Crystal record: TiTaFe6 (P63/mmc)

The starting structure is that of TiPd3 (P63/mmc), with Pd replaced by Fe, and the Ti on one of its sites replaced by Ta.

Method
VASP relaxed the atoms and the lattice in PBE, with PBE PAW potentials (Ti_pv, Fe_pv, Ta_pv), a 520 eV cutoff, Gaussian smearing of 0.1 eV and 6×6×3 k-points along the computed cell's own vectors. The spins are collinear and spin–orbit coupling is left out, so no moment has an orbital part. An atom's moment is the part within a sphere round it, so the atoms' moments needn't add up to the cell's. In a test, such moments on V to Ni lay typically 0.2 to 0.4 μB from measured ordered moments. In a test, a search of spin orders like the one below ended with antiparallel spins for three in four known antiferromagnets, and with parallel ones for seven in eight ferromagnets.

Computing times, on virtual CPUs of a shared Intel Xeon server
Method | k-points | Work | Runs | Total CPU time
PBE (VASP) | 6×6×3 | 1 cell of 16 atoms, relaxed | 8 | 12 h
A total includes any relaxation, mostly from another method's geometry, and further runs for band edges, spin states, other properties or references, whose cells and meshes can differ.

A machine-learned potential finds that the relaxed structure, once disturbed, distorts and gains about 86 meV per atom or more. The PBE formation energy is against the pure elements, each relaxed by the same method, and has no fitted corrections. In a test on known compounds, such values lay typically 0.05 eV per atom from measured enthalpies, and over 0.18 in one case of ten. It doesn't show whether the crystal is stable against other compounds.

Structure
The crystal is hexagonal (P63/mmc). Its 16-atom cell in POSCAR format:
TiTaFe6
1.0
5.1628 0 0
-2.5814 4.4711 0
0 0 8.7962
Ti Fe Ta
2 12 2
Direct
0.3333 0.6667 0.25
0.6667 0.3333 0.75
0.5 0.5 0.5
0.5 0 0.5
0 0.5 0.5
0.5 0.5 0
0.5 0 0
0 0.5 0
0.8254 0.1746 0.25
0.8254 0.6508 0.25
0.3492 0.1746 0.25
0.1746 0.8254 0.75
0.1746 0.3492 0.75
0.6508 0.8254 0.75
0 0 0.5
0 0 0

Spin moments in μB, in the same order of atoms:
PBE: −0.67 −0.67 2.01 2.01 2.01 2.01 2.01 2.01 2.03 2.03 2.03 2.03 2.03 2.03 −0.49 −0.49

Results
Property | Method and value
Net spin moment of the 16-atom cell | PBE gives 21.42 μB
Formation energy | PBE gives −0.050 eV/atom
Volume | PBE gives 12.69 Å³ per atom

In PBE the state given has antiparallel spins that don't cancel, and no gap or one of under 0.1 eV. Its spins started with sizes of 3 μB on Fe. The crystal was first relaxed from a start with parallel spins, and two other patterns of signs were then tried at that geometry. The first state is the one given. The nearest other had antiparallel spins that don't cancel, with a net moment of 16.70 μB for this cell, and lay 37 meV per atom of Fe above it. An order that wasn't tried may lie lower. The relaxation kept the symmetry of the atoms and their starting spins. Any distortions of under 0.02 Å were then averaged out.